Relaxed structures: ZnV2O6

Hydrostatic pressure was applied to ZnV2O6. The atoms and the lattice relaxed at each pressure.

ZnV2O6 (C2), relaxed in PBEsol (GPAW):
{"group": "C2", "cell": {"a": 9.836, "b": 3.617, "c": 6.729, "beta": 96.16}, "sites": [["O", "4c", 0.0806, 0.9944, 0.7726], ["O", "4c", 0.1456, 0.4984, 0.1279], ["O", "4c", 0.2411, 0.497, 0.604], ["V", "4c", 0.2316, 0.998, 0.6842], ["Zn", "2a", 0, 0.8165, 0]]}

ZnV2O6 (started in C2), at 5 GPa, relaxed in PBEsol (GPAW):
{"group": "C2/m", "cell": {"a": 9.128, "b": 3.476, "c": 6.42, "beta": 113.49}, "sites": [["O", "4i", 0.0225, 0, 0.7127], ["O", "4i", 0.1572, 0.5, 0.1034], ["O", "4i", 0.1893, 0.5, 0.5617], ["V", "4i", 0.1851, 0, 0.6488], ["Zn", "2a", 0, 0, 0]]}

ZnV2O6 (started in C2), at 10 GPa, relaxed in PBEsol (GPAW):
{"group": "C2/m", "cell": {"a": 9.029, "b": 3.458, "c": 6.332, "beta": 113.89}, "sites": [["O", "4i", 0.0187, 0, 0.71], ["O", "4i", 0.1575, 0.5, 0.0975], ["O", "4i", 0.1887, 0.5, 0.5613], ["V", "4i", 0.1841, 0, 0.6487], ["Zn", "2a", 0, 0, 0]]}

ZnV2O6 (started in C2), at 15 GPa, relaxed in PBEsol (GPAW):
{"group": "C2/m", "cell": {"a": 8.939, "b": 3.439, "c": 6.262, "beta": 114.08}, "sites": [["O", "4i", 0.0159, 0, 0.7081], ["O", "4i", 0.1575, 0.5, 0.0921], ["O", "4i", 0.1882, 0.5, 0.561], ["V", "4i", 0.1838, 0, 0.6495], ["Zn", "2a", 0, 0, 0]]}

ZnV2O6 (C2), at 20 GPa, relaxed in PBEsol (GPAW):
{"group": "C2", "cell": {"a": 8.855, "b": 3.421, "c": 6.202, "beta": 114.19}, "sites": [["O", "4c", 0.0136, 0.9769, 0.7066], ["O", "4c", 0.1574, 0.4769, 0.0869], ["O", "4c", 0.1878, 0.4769, 0.5609], ["V", "4c", 0.1839, 0.9769, 0.6507], ["Zn", "2a", 0, 0.9771, 0]]}
